Relaxed structures: Ba2Nb5O9

In Ba2Nb5O9, one Nb atom in 10 (5-fold site) was replaced by Sb, Ta or W. All runs used one cell of 32 atoms, in which the atoms and the lattice relaxed.

Ba2Nb5O9 (P4/mmm), relaxed in HISS:
{"group": "P4/mmm", "cell": {"a": 4.151, "c": 12.168}, "sites": [["Ba", "2g", 0, 0, 0.1691], ["Nb", "1c", 0.5, 0.5, 0], ["Nb", "2e", 0, 0.5, 0.5], ["Nb", "2h", 0.5, 0.5, 0.3381], ["O", "1b", 0, 0, 0.5], ["O", "2f", 0, 0.5, 0], ["O", "2h", 0.5, 0.5, 0.1592], ["O", "4i", 0, 0.5, 0.3274]]}

Sb substituting for Nb (5-fold site) in Ba2Nb5O9 (P4/mmm), 1 in 10, relaxed in r2SCAN:
32
Lattice="-4.2243 4.2136 -0.0423 -4.2238 -4.2131 -0.041 0.1234 -4.2152 12.4705" pbc="T T T"
O -4.306 2.105 0.006
O -2.608 -2.098 1.646
O -6.295 -2.105 1.881
Ba -4.176 -4.214 2.051
Ba -4.179 0.001 2.052
O -4.197 -2.108 4.109
O -6.225 -0.108 4.099
O -2.001 0.104 4.139
Nb -6.218 -2.108 4.226
Sb -2.001 -2.107 4.169
O -3.972 2.105 4.163
Nb -6.231 -4.18 6.233
O -4.119 -4.215 6.222
Nb -8.301 -2.108 6.225
Nb -4.15 -2.108 6.25
Nb -6.231 -0.037 6.233
O -4.119 -0.001 6.221
Nb -6.252 -2.107 8.209
O -6.248 -4.218 8.34
Nb -2.037 -2.107 8.267
O -4.15 -6.321 8.381
O -2.024 -4.211 8.382
O -4.138 -2.108 8.351
Ba -4.113 -4.218 10.316
O -6.258 -2.105 10.33
Ba -4.114 -0.001 10.315
O -2.153 -2.105 10.424
O -4.231 -6.325 12.172
O -6.218 -4.222 12.329
Nb -6.187 -2.114 12.305
Nb -6.176 -6.327 12.361
O -1.994 -4.2 12.368

Sb substituting for Nb (5-fold site) in Ba2Nb5O9 (P4/mmm), 1 in 10, relaxed in PBEsol:
32
Lattice="-4.1972 4.1906 -0.0386 -4.1972 -4.1906 -0.0384 0.1143 -4.1908 12.3477" pbc="T T T"
O -4.259 2.095 0.019
O -2.585 -2.095 1.676
O -6.241 -2.096 1.899
Ba -4.154 -4.183 2.019
Ba -4.155 -0.007 2.019
O -6.195 -0.105 4.046
O -4.18 -2.096 4.062
Sb -1.988 -2.096 4.115
O -1.998 0.104 4.084
O -3.96 2.095 4.103
Nb -6.185 -2.096 4.156
Nb -6.2 -4.157 6.167
O -4.101 -4.192 6.158
Nb -8.259 -2.096 6.159
Nb -4.131 -2.096 6.183
Nb -6.2 -0.034 6.167
O -4.101 0 6.158
Nb -6.218 -2.096 8.146
Nb -2.031 -2.096 8.202
O -4.13 -6.286 8.303
O -6.215 -4.194 8.266
O -2.018 -4.188 8.304
O -4.12 -2.096 8.276
Ba -4.095 -4.196 10.217
O -6.218 -2.096 10.231
Ba -4.095 0.004 10.217
O -2.137 -2.095 10.319
O -4.19 -6.286 12.067
O -6.184 -4.198 12.224
Nb -6.163 -2.096 12.198
Nb -6.154 -6.286 12.252
O -1.987 -4.183 12.262

Sb substituting for Nb (5-fold site) in Ba2Nb5O9 (P4/mmm), 1 in 10, relaxed in HSE06:
32
Lattice="-4.2043 4.1957 -0.0455 -4.2041 -4.1955 -0.0454 0.134 -4.1958 12.4566" pbc="T T T"
O -4.298 2.097 -0.007
O -2.605 -2.095 1.618
O -6.273 -2.097 1.845
Ba -4.15 -4.198 2.055
Ba -4.15 0.002 2.055
O -4.171 -2.098 4.114
O -6.182 -0.107 4.1
O -1.978 0.106 4.145
Nb -6.181 -2.098 4.246
Sb -1.982 -2.098 4.168
O -3.94 2.098 4.169
Nb -6.192 -4.159 6.225
O -4.09 -4.196 6.219
Nb -8.255 -2.098 6.216
Nb -4.119 -2.098 6.245
Nb -6.192 -0.036 6.225
O -4.09 0 6.219
Nb -6.215 -2.098 8.188
Nb -2.021 -2.098 8.247
O -6.212 -4.197 8.318
O -4.109 -2.098 8.332
O -4.124 -6.294 8.362
O -2.008 -4.194 8.363
Ba -4.083 -4.197 10.308
O -6.222 -2.097 10.312
Ba -4.084 0 10.307
O -2.141 -2.097 10.409
O -4.211 -6.296 12.139
Nb -6.14 -6.296 12.333
O -6.184 -4.207 12.297
O -1.98 -4.183 12.341
Nb -6.154 -2.101 12.277

Sb substituting for Nb (5-fold site) in Ba2Nb5O9 (P4/mmm), 1 in 10, relaxed in HISS:
32
Lattice="-4.1888 4.1852 -0.0468 -4.1887 -4.1851 -0.0467 0.1377 -4.1852 12.4274" pbc="T T T"
O -4.284 2.092 -0.006
O -2.603 -2.09 1.606
O -6.246 -2.094 1.838
Ba -4.14 -4.195 2.056
Ba -4.139 0.011 2.056
O -4.141 -2.093 4.098
Sb -1.978 -2.093 4.138
O -6.158 -0.1 4.085
O -1.969 0.099 4.132
Nb -6.151 -2.093 4.232
O -3.912 2.093 4.163
O -4.07 -4.185 6.2
Nb -6.164 -4.145 6.209
Nb -8.222 -2.093 6.203
Nb -4.097 -2.093 6.234
Nb -6.164 -0.04 6.209
O -4.07 0 6.2
Nb -6.189 -2.093 8.163
Nb -2.007 -2.093 8.222
O -4.108 -6.278 8.347
O -6.185 -4.183 8.297
O -1.996 -4.187 8.344
O -4.086 -2.093 8.316
Ba -4.071 -4.184 10.281
O -6.195 -2.093 10.29
Ba -4.071 -0.001 10.28
O -2.127 -2.092 10.389
O -4.193 -6.279 12.109
Nb -6.139 -2.093 12.246
Nb -6.118 -6.278 12.302
O -6.164 -4.199 12.268
O -1.975 -4.172 12.313

Ta substituting for Nb (5-fold site) in Ba2Nb5O9 (P4/mmm), 1 in 10, relaxed in r2SCAN:
{"group": "I4mm", "cell": {"a": 5.906, "c": 24.485}, "sites": [["Ba", "4b", 0, 0.5, 0.0836], ["Ba", "4b", 0, 0.5, 0.4156], ["Nb", "2a", 0, 0, 0.3317], ["Nb", "2a", 0, 0, 0.5001], ["Nb", "2a", 0, 0, 0.6683], ["Nb", "2a", 0, 0, 0.8317], ["Nb", "2a", 0, 0, 0], ["Nb", "8c", 0.2496, 0.2496, 0.2501], ["O", "2a", 0, 0, 0.0816], ["O", "2a", 0, 0, 0.4196], ["O", "2a", 0, 0, 0.5805], ["O", "2a", 0, 0, 0.9198], ["O", "4b", 0, 0.5, 0.2501], ["O", "8c", 0.248, 0.248, 0.1632], ["O", "8c", 0.2497, 0.2497, 0.0002], ["O", "8c", 0.2498, 0.2498, 0.8363], ["Ta", "2a", 0, 0, 0.1683]]}

Ta substituting for Nb (5-fold site) in Ba2Nb5O9 (P4/mmm), 1 in 10, relaxed in PBEsol:
{"group": "I4mm", "cell": {"a": 5.868, "c": 24.339}, "sites": [["Ba", "4b", 0, 0.5, 0.0834], ["Ba", "4b", 0, 0.5, 0.4158], ["Nb", "2a", 0, 0, 0.3324], ["Nb", "2a", 0, 0, 0.5001], ["Nb", "2a", 0, 0, 0.6677], ["Nb", "2a", 0, 0, 0.8323], ["Nb", "2a", 0, 0, 0], ["Nb", "8c", 0.2499, 0.2499, 0.2501], ["O", "2a", 0, 0, 0.0819], ["O", "2a", 0, 0, 0.419], ["O", "2a", 0, 0, 0.581], ["O", "2a", 0, 0, 0.9192], ["O", "4b", 0, 0.5, 0.2501], ["O", "8c", 0.2485, 0.2485, 0.1632], ["O", "8c", 0.2498, 0.2498, 0.0002], ["O", "8c", 0.2499, 0.2499, 0.8365], ["Ta", "2a", 0, 0, 0.1679]]}

Ta substituting for Nb (5-fold site) in Ba2Nb5O9 (P4/mmm), 1 in 10, relaxed in HSE06:
{"group": "I4mm", "cell": {"a": 5.882, "c": 24.408}, "sites": [["Ba", "4b", 0, 0.5, 0.0837], ["Ba", "4b", 0, 0.5, 0.4155], ["Nb", "2a", 0, 0, 0.3313], ["Nb", "2a", 0, 0, 0.5001], ["Nb", "2a", 0, 0, 0.6687], ["Nb", "2a", 0, 0, 0.8312], ["Nb", "2a", 0, 0, 0.9999], ["Nb", "8c", 0.2494, 0.2494, 0.2502], ["O", "2a", 0, 0, 0.081], ["O", "2a", 0, 0, 0.4202], ["O", "2a", 0, 0, 0.5798], ["O", "2a", 0, 0, 0.9204], ["O", "4b", 0, 0.5, 0.2501], ["O", "8c", 0.2484, 0.2484, 0.1634], ["O", "8c", 0.2496, 0.2496, 0.0002], ["O", "8c", 0.2498, 0.2498, 0.8361], ["Ta", "2a", 0, 0, 0.1687]]}

Ta substituting for Nb (5-fold site) in Ba2Nb5O9 (P4/mmm), 1 in 10, relaxed in HISS:
{"group": "I4mm", "cell": {"a": 5.871, "c": 24.327}, "sites": [["Ba", "4b", 0, 0.5, 0.0841], ["Ba", "4b", 0, 0.5, 0.4152], ["Nb", "2a", 0, 0, 0.3311], ["Nb", "2a", 0, 0, 0.5001], ["Nb", "2a", 0, 0, 0.6689], ["Nb", "2a", 0, 0, 0.8309], ["Nb", "2a", 0, 0, 0.9999], ["Nb", "8c", 0.2492, 0.2492, 0.2502], ["O", "2a", 0, 0, 0.0807], ["O", "2a", 0, 0, 0.4205], ["O", "2a", 0, 0, 0.5795], ["O", "2a", 0, 0, 0.9208], ["O", "4b", 0, 0.5, 0.2501], ["O", "8c", 0.248, 0.248, 0.1632], ["O", "8c", 0.2496, 0.2496, 0.0002], ["O", "8c", 0.2499, 0.2499, 0.8364], ["Ta", "2a", 0, 0, 0.1689]]}

W substituting for Nb (5-fold site) in Ba2Nb5O9 (P4/mmm), 1 in 10, relaxed in r2SCAN:
{"group": "I4mm", "cell": {"a": 5.899, "c": 24.412}, "sites": [["Ba", "4b", 0, 0.5, 0.0847], ["Ba", "4b", 0, 0.5, 0.4158], ["Nb", "2a", 0, 0, 0.0006], ["Nb", "2a", 0, 0, 0.3315], ["Nb", "2a", 0, 0, 0.5003], ["Nb", "2a", 0, 0, 0.6682], ["Nb", "2a", 0, 0, 0.8312], ["Nb", "8c", 0.2484, 0.2484, 0.2494], ["O", "2a", 0, 0, 0.082], ["O", "2a", 0, 0, 0.4198], ["O", "2a", 0, 0, 0.5808], ["O", "2a", 0, 0, 0.9202], ["O", "4b", 0, 0.5, 0.2493], ["O", "8c", 0.2464, 0.2464, 0.1632], ["O", "8c", 0.2499, 0.2499, 0.0005], ["O", "8c", 0.2499, 0.2499, 0.3361], ["W", "2a", 0, 0, 0.1695]]}

W substituting for Nb (5-fold site) in Ba2Nb5O9 (P4/mmm), 1 in 10, relaxed in PBEsol:
{"group": "I4mm", "cell": {"a": 5.86, "c": 24.266}, "sites": [["Ba", "4b", 0, 0.5, 0.0842], ["Ba", "4b", 0, 0.5, 0.4161], ["Nb", "2a", 0, 0, 0.0006], ["Nb", "2a", 0, 0, 0.3322], ["Nb", "2a", 0, 0, 0.5002], ["Nb", "2a", 0, 0, 0.6675], ["Nb", "2a", 0, 0, 0.832], ["Nb", "8c", 0.2488, 0.2488, 0.2494], ["O", "2a", 0, 0, 0.0825], ["O", "2a", 0, 0, 0.4192], ["O", "2a", 0, 0, 0.5813], ["O", "2a", 0, 0, 0.9196], ["O", "4b", 0, 0.5, 0.2494], ["O", "8c", 0.2466, 0.2466, 0.1631], ["O", "8c", 0.2499, 0.2499, 0.0005], ["O", "8c", 0.2499, 0.2499, 0.3361], ["W", "2a", 0, 0, 0.1689]]}

W substituting for Nb (5-fold site) in Ba2Nb5O9 (P4/mmm), 1 in 10, relaxed in HSE06:
{"group": "I4mm", "cell": {"a": 5.872, "c": 24.322}, "sites": [["Ba", "4b", 0, 0.5, 0.085], ["Ba", "4b", 0, 0.5, 0.4156], ["Nb", "2a", 0, 0, 0.0006], ["Nb", "2a", 0, 0, 0.331], ["Nb", "2a", 0, 0, 0.5003], ["Nb", "2a", 0, 0, 0.6686], ["Nb", "2a", 0, 0, 0.8308], ["Nb", "8c", 0.2486, 0.2486, 0.2494], ["O", "2a", 0, 0, 0.0814], ["O", "2a", 0, 0, 0.4202], ["O", "2a", 0, 0, 0.5803], ["O", "2a", 0, 0, 0.9207], ["O", "4b", 0, 0.5, 0.2493], ["O", "8c", 0.2466, 0.2466, 0.1634], ["O", "8c", 0.2498, 0.2498, 0.3359], ["O", "8c", 0.2499, 0.2499, 0.0005], ["W", "2a", 0, 0, 0.1697]]}

W substituting for Nb (5-fold site) in Ba2Nb5O9 (P4/mmm), 1 in 10, relaxed in HISS:
{"group": "I4mm", "cell": {"a": 5.861, "c": 24.237}, "sites": [["Ba", "4b", 0, 0.5, 0.0846], ["Ba", "4b", 0, 0.5, 0.4156], ["Nb", "2a", 0, 0, 0.0006], ["Nb", "2a", 0, 0, 0.3308], ["Nb", "2a", 0, 0, 0.5003], ["Nb", "2a", 0, 0, 0.669], ["Nb", "2a", 0, 0, 0.8306], ["Nb", "8c", 0.2488, 0.2488, 0.2494], ["O", "2a", 0, 0, 0.0813], ["O", "2a", 0, 0, 0.4204], ["O", "2a", 0, 0, 0.5802], ["O", "2a", 0, 0, 0.9209], ["O", "4b", 0, 0.5, 0.2492], ["O", "8c", 0.2462, 0.2462, 0.1632], ["O", "8c", 0.2498, 0.2498, 0.3361], ["O", "8c", 0.25, 0.25, 0.0005], ["W", "2a", 0, 0, 0.17]]}
